Relaxed structures: Al6N5P

In Al6N5P, one P atom in 6 was replaced by C or Ge. All runs used one cell of 72 atoms, in which the atoms and the lattice relaxed.

Al6N5P (P31m), relaxed in r2SCAN+D3(BJ)-ATM:
{"group": "P31m", "cell": {"a": 5.587, "c": 5.15}, "sites": [["Al", "1a", 0, 0, 0.078], ["Al", "2b", "1/3", "2/3", 0.989], ["Al", "3c", 0, 0.6149, 0.4845], ["N", "2b", "1/3", "2/3", 0.6179], ["N", "3c", 0, 0.6474, 0.1182], ["P", "1a", 0, 0, 0.6201]]}

Al6N5P (P31m), relaxed in HSEsol:
{"group": "P31m", "cell": {"a": 5.571, "c": 5.138}, "sites": [["Al", "1a", 0, 0, 0.9215], ["Al", "2b", "1/3", "2/3", 0.0111], ["Al", "3c", 0, 0.3861, 0.5157], ["N", "2b", "1/3", "2/3", 0.3821], ["N", "3c", 0, 0.3524, 0.8818], ["P", "1a", 0, 0, 0.3796]]}

C substituting for P in Al6N5P (P31m), 1 in 6, spin-polarized, relaxed in r2SCAN:
{"group": "R3m", "cell": {"a": 9.668, "c": 30.758}, "sites": [["Al", "3a", 0, 0, 0.1799], ["Al", "3a", 0, 0, 0.3472], ["Al", "3a", 0, 0, 0.5135], ["Al", "3a", 0, 0, 0.6769], ["Al", "3a", 0, 0, 0.8585], ["Al", "3a", 0, 0, 0.9975], ["Al", "9b", 0.2039, 0.4079, 0.4149], ["Al", "9b", 0.2045, 0.409, 0.0813], ["Al", "9b", 0.2046, 0.4092, 0.2473], ["Al", "9b", 0.2052, 0.4105, 0.9145], ["Al", "9b", 0.2083, 0.4166, 0.7458], ["Al", "9b", 0.2164, 0.4327, 0.5842], ["Al", "18c", 0, 0.3339, 0.6648], ["Al", "18c", 0.0007, 0.3351, 0.4986], ["C", "3a", 0, 0, 0.9297], ["N", "9b", 0.2154, 0.4308, 0.1861], ["N", "9b", 0.2157, 0.4315, 0.8536], ["N", "9b", 0.2159, 0.4318, 0.0201], ["N", "9b", 0.2173, 0.4345, 0.3536], ["N", "9b", 0.2175, 0.4349, 0.5202], ["N", "9b", 0.2189, 0.4377, 0.6836], ["N", "18c", 0.0022, 0.334, 0.7694], ["N", "18c", 0.0024, 0.3356, 0.6031], ["P", "3a", 0, 0, 0.1048], ["P", "3a", 0, 0, 0.2707], ["P", "3a", 0, 0, 0.4369], ["P", "3a", 0, 0, 0.6022], ["P", "3a", 0, 0, 0.7709]]}

C substituting for P in Al6N5P (P31m), 1 in 6, spin-polarized, relaxed in PBEsol:
{"group": "R3m", "cell": {"a": 9.661, "c": 30.88}, "sites": [["Al", "3a", 0, 0, 0.0019], ["Al", "3a", 0, 0, 0.1497], ["Al", "3a", 0, 0, 0.3197], ["Al", "3a", 0, 0, 0.486], ["Al", "3a", 0, 0, 0.6524], ["Al", "3a", 0, 0, 0.8196], ["Al", "9b", 0.075, 0.5375, 0.2523], ["Al", "9b", 0.0754, 0.5377, 0.4192], ["Al", "9b", 0.076, 0.538, 0.0859], ["Al", "9b", 0.0765, 0.5382, 0.9191], ["Al", "9b", 0.0808, 0.5404, 0.5876], ["Al", "9b", 0.1034, 0.5517, 0.7498], ["Al", "18c", 0.0002, 0.3319, 0.1679], ["Al", "18c", 0.0002, 0.333, 0.6687], ["C", "3a", 0, 0, 0.0682], ["N", "9b", 0.0984, 0.5492, 0.147], ["N", "9b", 0.0985, 0.5492, 0.9802], ["N", "9b", 0.0985, 0.5493, 0.4799], ["N", "9b", 0.0987, 0.5494, 0.3133], ["N", "9b", 0.1004, 0.5502, 0.8126], ["N", "9b", 0.1037, 0.5518, 0.6492], ["N", "18c", 0.0005, 0.3352, 0.5636], ["N", "18c", 0.0006, 0.331, 0.0636], ["P", "3a", 0, 0, 0.2287], ["P", "3a", 0, 0, 0.3959], ["P", "3a", 0, 0, 0.5628], ["P", "3a", 0, 0, 0.729], ["P", "3a", 0, 0, 0.895]]}

C substituting for P in Al6N5P (P31m), 1 in 6, spin-polarized, relaxed in r2SCAN+D3(BJ)-ATM:
{"group": "R3m", "cell": {"a": 9.645, "c": 30.673}, "sites": [["Al", "3a", 0, 0, 0.0025], ["Al", "3a", 0, 0, 0.1415], ["Al", "3a", 0, 0, 0.323], ["Al", "3a", 0, 0, 0.4864], ["Al", "3a", 0, 0, 0.6527], ["Al", "3a", 0, 0, 0.82], ["Al", "9b", 0.0745, 0.5373, 0.9185], ["Al", "9b", 0.0756, 0.5378, 0.2521], ["Al", "9b", 0.0757, 0.5379, 0.086], ["Al", "9b", 0.0771, 0.5385, 0.4188], ["Al", "9b", 0.0833, 0.5417, 0.5875], ["Al", "9b", 0.0994, 0.5497, 0.7492], ["Al", "18c", 0.0006, 0.3333, 0.6685], ["Al", "18c", 0.0018, 0.3341, 0.8347], ["C", "3a", 0, 0, 0.0703], ["N", "9b", 0.0975, 0.5487, 0.1473], ["N", "9b", 0.0981, 0.5491, 0.4798], ["N", "9b", 0.0985, 0.5492, 0.3133], ["N", "9b", 0.1013, 0.5506, 0.9798], ["N", "9b", 0.1016, 0.5508, 0.8132], ["N", "9b", 0.1045, 0.5522, 0.6497], ["N", "18c", 0.0002, 0.3311, 0.0635], ["N", "18c", 0.0007, 0.3355, 0.564], ["P", "3a", 0, 0, 0.229], ["P", "3a", 0, 0, 0.3979], ["P", "3a", 0, 0, 0.5631], ["P", "3a", 0, 0, 0.7292], ["P", "3a", 0, 0, 0.8952]]}

C substituting for P in Al6N5P (P31m), 1 in 6, spin-polarized, relaxed in HSEsol:
{"group": "R3m", "cell": {"a": 9.619, "c": 30.596}, "sites": [["Al", "3a", 0, 0, 0.0024], ["Al", "3a", 0, 0, 0.1411], ["Al", "3a", 0, 0, 0.3231], ["Al", "3a", 0, 0, 0.4863], ["Al", "3a", 0, 0, 0.6525], ["Al", "3a", 0, 0, 0.8199], ["Al", "9b", 0.0735, 0.5368, 0.9185], ["Al", "9b", 0.0748, 0.5374, 0.252], ["Al", "9b", 0.0751, 0.5375, 0.0861], ["Al", "9b", 0.0766, 0.5383, 0.4189], ["Al", "9b", 0.0827, 0.5414, 0.5876], ["Al", "9b", 0.0988, 0.5494, 0.7491], ["Al", "18c", 0.0002, 0.3339, 0.3352], ["Al", "18c", 0.0019, 0.3342, 0.8347], ["C", "3a", 0, 0, 0.0703], ["N", "9b", 0.0977, 0.5488, 0.1473], ["N", "9b", 0.0984, 0.5492, 0.4798], ["N", "9b", 0.0986, 0.5493, 0.3133], ["N", "9b", 0.1014, 0.5507, 0.9797], ["N", "9b", 0.102, 0.551, 0.8132], ["N", "9b", 0.1044, 0.5522, 0.6498], ["N", "18c", 0.0002, 0.3312, 0.0635], ["N", "18c", 0.0007, 0.3357, 0.5639], ["P", "3a", 0, 0, 0.2291], ["P", "3a", 0, 0, 0.3979], ["P", "3a", 0, 0, 0.5631], ["P", "3a", 0, 0, 0.7291], ["P", "3a", 0, 0, 0.8953]]}

C substituting for P in Al6N5P (P31m), 1 in 6, spin-polarized, relaxed in HSE06:
{"group": "R3m", "cell": {"a": 9.656, "c": 30.729}, "sites": [["Al", "3a", 0, 0, 0.1798], ["Al", "3a", 0, 0, 0.3472], ["Al", "3a", 0, 0, 0.5135], ["Al", "3a", 0, 0, 0.6768], ["Al", "3a", 0, 0, 0.859], ["Al", "3a", 0, 0, 0.9976], ["Al", "9b", 0.2035, 0.4069, 0.4148], ["Al", "9b", 0.2042, 0.4085, 0.0813], ["Al", "9b", 0.2044, 0.4087, 0.2473], ["Al", "9b", 0.2051, 0.4101, 0.9145], ["Al", "9b", 0.2081, 0.4162, 0.7457], ["Al", "9b", 0.2161, 0.4323, 0.5842], ["Al", "18c", 0.0006, 0.3335, 0.9981], ["Al", "18c", 0.0008, 0.3352, 0.4987], ["C", "3a", 0, 0, 0.9298], ["N", "9b", 0.2155, 0.4311, 0.1861], ["N", "9b", 0.2159, 0.4318, 0.8536], ["N", "9b", 0.216, 0.432, 0.0201], ["N", "9b", 0.2174, 0.4347, 0.3536], ["N", "9b", 0.2177, 0.4354, 0.5202], ["N", "9b", 0.2188, 0.4377, 0.6836], ["N", "18c", 0.0023, 0.334, 0.7694], ["N", "18c", 0.0024, 0.3356, 0.6031], ["P", "3a", 0, 0, 0.1047], ["P", "3a", 0, 0, 0.2709], ["P", "3a", 0, 0, 0.4369], ["P", "3a", 0, 0, 0.6022], ["P", "3a", 0, 0, 0.7708]]}

Ge substituting for P in Al6N5P (P31m), 1 in 6, spin-polarized, relaxed in r2SCAN:
{"group": "R3m", "cell": {"a": 9.709, "c": 31.067}, "sites": [["Al", "3a", 0, 0, 0.0153], ["Al", "3a", 0, 0, 0.1798], ["Al", "3a", 0, 0, 0.3456], ["Al", "3a", 0, 0, 0.5124], ["Al", "3a", 0, 0, 0.6797], ["Al", "3a", 0, 0, 0.8486], ["Al", "9b", 0.2013, 0.4026, 0.5794], ["Al", "9b", 0.2043, 0.4087, 0.9139], ["Al", "9b", 0.2044, 0.4088, 0.7478], ["Al", "9b", 0.205, 0.41, 0.2472], ["Al", "9b", 0.2052, 0.4104, 0.0805], ["Al", "9b", 0.2055, 0.411, 0.4142], ["Al", "18c", 0, 0.334, 0.3317], ["Al", "18c", 0.0007, 0.3334, 0.1644], ["Ge", "3a", 0, 0, 0.9383], ["N", "9b", 0.2139, 0.4278, 0.5191], ["N", "9b", 0.2145, 0.429, 0.6873], ["N", "9b", 0.2156, 0.4312, 0.8529], ["N", "9b", 0.2158, 0.4316, 0.1864], ["N", "9b", 0.2159, 0.4317, 0.0195], ["N", "9b", 0.216, 0.432, 0.3532], ["N", "18c", 0.0006, 0.3338, 0.1029], ["N", "18c", 0.0007, 0.3336, 0.2697], ["P", "3a", 0, 0, 0.1033], ["P", "3a", 0, 0, 0.2694], ["P", "3a", 0, 0, 0.4365], ["P", "3a", 0, 0, 0.6033], ["P", "3a", 0, 0, 0.7712]]}

Ge substituting for P in Al6N5P (P31m), 1 in 6, spin-polarized, relaxed in PBEsol:
{"group": "R3m", "cell": {"a": 9.715, "c": 31.115}, "sites": [["Al", "3a", 0, 0, 0.0158], ["Al", "3a", 0, 0, 0.1802], ["Al", "3a", 0, 0, 0.3458], ["Al", "3a", 0, 0, 0.5127], ["Al", "3a", 0, 0, 0.68], ["Al", "3a", 0, 0, 0.8488], ["Al", "9b", 0.201, 0.4019, 0.5793], ["Al", "9b", 0.2039, 0.4078, 0.9139], ["Al", "9b", 0.2041, 0.4082, 0.7478], ["Al", "9b", 0.2047, 0.4094, 0.2471], ["Al", "9b", 0.2049, 0.4099, 0.0803], ["Al", "9b", 0.2052, 0.4105, 0.4141], ["Al", "18c", 0.0007, 0.3334, 0.665], ["Al", "18c", 0.0007, 0.3334, 0.1644], ["Ge", "3a", 0, 0, 0.9387], ["N", "9b", 0.214, 0.4281, 0.5189], ["N", "9b", 0.2146, 0.4293, 0.6872], ["N", "9b", 0.2156, 0.4313, 0.8528], ["N", "9b", 0.2159, 0.4317, 0.1863], ["N", "9b", 0.216, 0.432, 0.0194], ["N", "9b", 0.216, 0.4321, 0.3531], ["N", "18c", 0.0006, 0.3336, 0.2698], ["N", "18c", 0.0007, 0.3338, 0.1029], ["P", "3a", 0, 0, 0.1035], ["P", "3a", 0, 0, 0.2694], ["P", "3a", 0, 0, 0.4366], ["P", "3a", 0, 0, 0.6034], ["P", "3a", 0, 0, 0.7713]]}

Ge substituting for P in Al6N5P (P31m), 1 in 6, spin-polarized, relaxed in r2SCAN+D3(BJ)-ATM:
{"group": "R3m", "cell": {"a": 9.686, "c": 30.984}, "sites": [["Al", "3a", 0, 0, 0.1514], ["Al", "3a", 0, 0, 0.3202], ["Al", "3a", 0, 0, 0.4875], ["Al", "3a", 0, 0, 0.6543], ["Al", "3a", 0, 0, 0.8201], ["Al", "3a", 0, 0, 0.9846], ["Al", "9b", 0.0693, 0.5346, 0.7539], ["Al", "9b", 0.0753, 0.5376, 0.4194], ["Al", "9b", 0.0754, 0.5377, 0.5855], ["Al", "9b", 0.0766, 0.5383, 0.0862], ["Al", "9b", 0.077, 0.5385, 0.2529], ["Al", "9b", 0.0776, 0.5388, 0.9191], ["Al", "18c", 0.0001, 0.3341, 0.1689], ["Al", "18c", 0.0007, 0.3334, 0.0016], ["Ge", "3a", 0, 0, 0.0617], ["N", "9b", 0.0945, 0.5473, 0.8143], ["N", "9b", 0.0957, 0.5479, 0.6461], ["N", "9b", 0.0978, 0.5489, 0.4804], ["N", "9b", 0.0983, 0.5491, 0.147], ["N", "9b", 0.0984, 0.5492, 0.3139], ["N", "9b", 0.0987, 0.5493, 0.9802], ["N", "18c", 0.0002, 0.3329, 0.5638], ["N", "18c", 0.0003, 0.334, 0.0636], ["P", "3a", 0, 0, 0.2288], ["P", "3a", 0, 0, 0.3967], ["P", "3a", 0, 0, 0.5635], ["P", "3a", 0, 0, 0.7306], ["P", "3a", 0, 0, 0.8967]]}
